Magnetic moments of Cu2NiV3O8 (C2/m)

The starting structure is that of Cu2NiMn3O8 (R-3m), with Mn replaced by V.

VASP relaxed the atoms and the lattice in PBE+U, with PBE PAW potentials (O, V_pv, Ni_pv, Cu), a 520 eV cutoff, Gaussian smearing of 0.05 eV, U = 3.25 eV on V d, U = 6.2 eV on Ni d and 5×5×5 k-points along the computed cell's own vectors. r2SCAN was run once at that geometry, with no U, from the same starting spins. The spins are collinear and spin–orbit coupling is left out, so no moment has an orbital part. An atom's moment is the part within a sphere round it, so the atoms' moments needn't add up to the cell's. In a test, such moments on V to Ni lay typically 0.2 to 0.4 μB from measured ordered moments. In a test, a search of spin orders like the one below ended with antiparallel spins for three in four known antiferromagnets, and with parallel ones for seven in eight ferromagnets.

Computing times, on virtual CPUs of a shared server
Method | k-points | Work | Runs | Total CPU time
PBE+U (VASP) | 5×5×5 | 1 cell of 14 atoms, relaxed | 21 | 26 h
r2SCAN (VASP) | 5×5×5 | 1 cell of 14 atoms, fixed geometry | 1 | 73 min
A total includes any relaxation, mostly from another method's geometry, and further runs for band edges, spin states, other properties or references, whose cells and meshes can differ.

A machine-learned potential finds that the relaxed structure, once disturbed, distorts and gains about 6 meV per atom or more. In a metal, r2SCAN tends to overstate moments. The PBE+U formation energy is against the pure elements, each relaxed by the same method but with no U on V or Ni. It includes the fitted corrections of Wang et al. (2021) that the Materials Project uses: −0.687 eV for each O, −1.700 eV for each V and −2.541 eV for each Ni. In a test on known compounds, such values lay typically 0.05 eV per atom from measured enthalpies, and over 0.18 in one case of ten. It doesn't show whether the crystal is stable against other compounds.

Property | Method and value
Net spin moment of the 14-atom cell | PBE+U gives 1.00 μB, r2SCAN gives 1.27 μB
Formation energy | PBE+U gives −1.872 eV/atom
Volume | PBE+U gives 10.89 Å³ per atom

In PBE+U the state given has antiparallel spins that don't cancel, and no gap or one of under 0.1 eV. Its spins started with sizes of 3 μB on V and 1 μB on Ni. The crystal was first relaxed from a start with parallel spins, and two other patterns of signs were then tried at that geometry. The lower lay 16 meV per atom of Ni or V below the first state, so it was relaxed in its turn and is the one given. The first had antiparallel spins that don't cancel, with a net moment of 1.00 μB for this cell. An order that wasn't tried may lie lower. The relaxation kept the symmetry of the atoms and their starting spins. Any distortions of under 0.02 Å were then averaged out. The crystal started in the space group R-3m and ended in C2/m. That change may belong to this one state at 0 K, and need not be seen in a sample.

The crystal is monoclinic (C2/m). Its 14-atom cell in extended XYZ format, in Å:
14
Lattice="3.0311 1.75 4.9658 -2.9282 1.7957 4.8873 0.091 -3.4337 4.8873" pbc="T T T"
O 0.106 0.061 3.849
O -1.269 0.871 5.991
O 0.12 -1.534 5.991
O 1.436 0.829 6.019
O 0.088 0.051 10.891
O 1.462 -0.759 8.75
O 0.074 1.646 8.75
O -1.242 -0.717 8.722
V 1.561 -0.842 4.927
V 0.051 1.773 4.927
V -1.419 -0.819 4.887
Ni 0.097 0.056 7.37
Cu 0.005 0.003 1.808
Cu 0.189 0.109 12.932

Spin moments in μB, in the same order of atoms:
PBE+U: −0.01 0.02 0.02 0.00 −0.01 0.02 0.02 0.00 −1.03 −1.03 1.68 1.75 −0.23 −0.23
r2SCAN: 0.01 0.06 0.06 0.04 0.01 0.06 0.06 0.04 −1.02 −1.02 1.40 1.61 −0.02 −0.02